Relaxed structures: V2Ni9Ge

One point defect at a time was put into V2Ni9Ge: V vacancy; Ni vacancy (site 2 of 4); Ge vacancy. The perfect cell has 48 atoms. Its lattice was held, and the atoms relaxed.

V2Ni9Ge (P4/mmm), spin-polarized, relaxed in r2SCAN:
{"group": "P4/mmm", "cell": {"a": 3.522, "c": 10.6}, "sites": [["Ge", "1a", 0, 0, 0], ["Ni", "1c", 0.5, 0.5, 0], ["Ni", "2e", 0, 0.5, 0.5], ["Ni", "2h", 0.5, 0.5, 0.3347], ["Ni", "4i", 0, 0.5, 0.1703], ["V", "2g", 0, 0, 0.3319]]}

V2Ni9Ge (P4/mmm), spin-polarized, relaxed in PBEsol:
{"group": "P4/mmm", "cell": {"a": 3.513, "c": 10.553}, "sites": [["Ge", "1a", 0, 0, 0], ["Ni", "1c", 0.5, 0.5, 0], ["Ni", "2e", 0, 0.5, 0.5], ["Ni", "2h", 0.5, 0.5, 0.3354], ["Ni", "4i", 0, 0.5, 0.1715], ["V", "2g", 0, 0, 0.3315]]}

A neutral V vacancy in V2Ni9Ge (P4/mmm), 48-atom cell, spin-polarized, relaxed in r2SCAN:
{"group": "I4mm", "cell": {"a": 7.044, "c": 21.2}, "sites": [["Ge", "2a", 0, 0, 0.0013], ["Ge", "2a", 0, 0, 0.4995], ["Ge", "4b", 0, 0.5, 0.0032], ["Ni", "8c", 0.2495, 0.2495, 0], ["Ni", "8c", 0.2496, 0.2496, 0.6673], ["Ni", "8c", 0.2497, 0.2497, 0.8325], ["Ni", "8d", 0, 0.2486, 0.75], ["Ni", "8d", 0, 0.2487, 0.0868], ["Ni", "8d", 0, 0.2491, 0.5853], ["Ni", "8d", 0, 0.2494, 0.2494], ["Ni", "8d", 0, 0.2511, 0.9146], ["Ni", "8d", 0, 0.2514, 0.4146], ["V", "2a", 0, 0, 0.3337], ["V", "2a", 0, 0, 0.6659], ["V", "2a", 0, 0, 0.8345], ["V", "4b", 0, 0.5, 0.1653], ["V", "4b", 0, 0.5, 0.3303]]}

A neutral V vacancy in V2Ni9Ge (P4/mmm), 48-atom cell, spin-polarized, relaxed in PBEsol:
{"group": "I4mm", "cell": {"a": 7.026, "c": 21.106}, "sites": [["Ge", "2a", 0, 0, 0.0013], ["Ge", "2a", 0, 0, 0.4996], ["Ge", "4b", 0, 0.5, 0.0031], ["Ni", "8c", 0.2496, 0.2496, 0.6674], ["Ni", "8c", 0.2496, 0.2496, 0.9999], ["Ni", "8c", 0.2497, 0.2497, 0.8325], ["Ni", "8d", 0, 0.2485, 0.0869], ["Ni", "8d", 0, 0.2485, 0.7502], ["Ni", "8d", 0, 0.2492, 0.2495], ["Ni", "8d", 0, 0.2492, 0.5854], ["Ni", "8d", 0, 0.251, 0.9143], ["Ni", "8d", 0, 0.2512, 0.4143], ["V", "2a", 0, 0, 0.3335], ["V", "2a", 0, 0, 0.6659], ["V", "2a", 0, 0, 0.8345], ["V", "4b", 0, 0.5, 0.1653], ["V", "4b", 0, 0.5, 0.3303]]}

A neutral Ni vacancy (site 2 of 4) in V2Ni9Ge (P4/mmm), 48-atom cell, spin-polarized, relaxed in r2SCAN:
{"group": "Immm", "cell": {"a": 7.044, "b": 7.044, "c": 21.2}, "sites": [["Ge", "8m", 0.249, 0.5, 0.2501], ["Ni", "2b", 0, 0.5, 0.5], ["Ni", "2c", 0, 0, 0.5], ["Ni", "2d", 0, 0.5, 0], ["Ni", "4i", 0, 0, 0.164], ["Ni", "4i", 0, 0, 0.3352], ["Ni", "4j", 0, 0.5, 0.1656], ["Ni", "4j", 0, 0.5, 0.3368], ["Ni", "8l", 0, 0.249, 0.2502], ["Ni", "8l", 0, 0.2504, 0.4173], ["Ni", "8l", 0, 0.251, 0.0824], ["Ni", "8n", 0.2495, 0.2493, 0.5], ["Ni", "16o", 0.25, 0.249, 0.1646], ["V", "8m", 0.2415, 0, 0.0808], ["V", "8m", 0.2497, 0, 0.416]]}

A neutral Ni vacancy (site 2 of 4) in V2Ni9Ge (P4/mmm), 48-atom cell, spin-polarized, relaxed in PBEsol:
{"group": "Immm", "cell": {"a": 7.026, "b": 7.026, "c": 21.106}, "sites": [["Ge", "8m", 0.2487, 0, 0.2498], ["Ni", "2a", 0, 0, 0], ["Ni", "2c", 0, 0, 0.5], ["Ni", "2d", 0, 0.5, 0], ["Ni", "4i", 0, 0, 0.1623], ["Ni", "4i", 0, 0, 0.3352], ["Ni", "4j", 0, 0.5, 0.1642], ["Ni", "4j", 0, 0.5, 0.3366], ["Ni", "8l", 0, 0.2494, 0.0821], ["Ni", "8l", 0, 0.25, 0.418], ["Ni", "8l", 0, 0.2511, 0.2498], ["Ni", "8n", 0.2492, 0.2501, 0], ["Ni", "16o", 0.2499, 0.251, 0.3361], ["V", "8m", 0.2414, 0.5, 0.4192], ["V", "8m", 0.2497, 0.5, 0.0841]]}

A neutral Ge vacancy in V2Ni9Ge (P4/mmm), 48-atom cell, spin-polarized, relaxed in r2SCAN:
{"group": "I4/mmm", "cell": {"a": 7.044, "c": 21.2}, "sites": [["Ge", "2b", 0, 0, 0.5], ["Ge", "4c", 0, 0.5, 0], ["Ni", "8h", 0.2478, 0.2478, 0], ["Ni", "16m", 0.2499, 0.2499, 0.3328], ["Ni", "16n", 0, 0.247, 0.0843], ["Ni", "16n", 0, 0.2493, 0.415], ["Ni", "16n", 0, 0.2507, 0.25], ["V", "4e", 0, 0, 0.164], ["V", "4e", 0, 0, 0.3339], ["V", "8g", 0, 0.5, 0.164]]}

A neutral Ge vacancy in V2Ni9Ge (P4/mmm), 48-atom cell, spin-polarized, relaxed in PBEsol:
{"group": "I4/mmm", "cell": {"a": 7.026, "c": 21.106}, "sites": [["Ge", "2b", 0, 0, 0.5], ["Ge", "4c", 0, 0.5, 0], ["Ni", "8h", 0.2471, 0.2471, 0], ["Ni", "16m", 0.2499, 0.2499, 0.3325], ["Ni", "16n", 0, 0.2469, 0.0847], ["Ni", "16n", 0, 0.2494, 0.4147], ["Ni", "16n", 0, 0.2507, 0.25], ["V", "4e", 0, 0, 0.164], ["V", "4e", 0, 0, 0.334], ["V", "8g", 0, 0.5, 0.1639]]}
